Relaxed structures: LaFeSi

A uniaxial stress strained LaFeSi along [001]. Positive strain is tensile. Indices refer to the conventional cell of the ordered crystal (P4/nmm). The atoms and the rest of the lattice relaxed, so that the only stress is the imposed one.

LaFeSi (P4/nmm), -1.5% uniaxial strain along [001], relaxed in PBEsol:
{"group": "P4/nmm", "origin": 2, "cell": {"a": 4.055, "c": 6.916}, "sites": [["Fe", "2a", 0.25, 0.75, 0], ["La", "2c", 0.25, 0.25, 0.3151], ["Si", "2c", 0.25, 0.25, 0.841]]}

LaFeSi (P4/nmm), -3% uniaxial strain along [001], relaxed in PBEsol:
{"group": "P4/nmm", "origin": 2, "cell": {"a": 4.065, "c": 6.81}, "sites": [["Fe", "2a", 0.25, 0.75, 0], ["La", "2c", 0.25, 0.25, 0.3174], ["Si", "2c", 0.25, 0.25, 0.8388]]}

LaFeSi (P4/nmm), -4.5% uniaxial strain along [001], relaxed in PBEsol:
{"group": "P4/nmm", "origin": 2, "cell": {"a": 4.076, "c": 6.705}, "sites": [["Fe", "2a", 0.25, 0.75, 0], ["La", "2c", 0.25, 0.25, 0.3195], ["Si", "2c", 0.25, 0.25, 0.8368]]}

LaFeSi (P4/nmm), -4.5% uniaxial strain along [001], other dimensions held, relaxed in PBEsol:
{"group": "P4/nmm", "origin": 2, "cell": {"a": 4.046, "c": 6.705}, "sites": [["Fe", "2a", 0.25, 0.75, 0], ["La", "2c", 0.25, 0.25, 0.3211], ["Si", "2c", 0.25, 0.25, 0.8365]]}
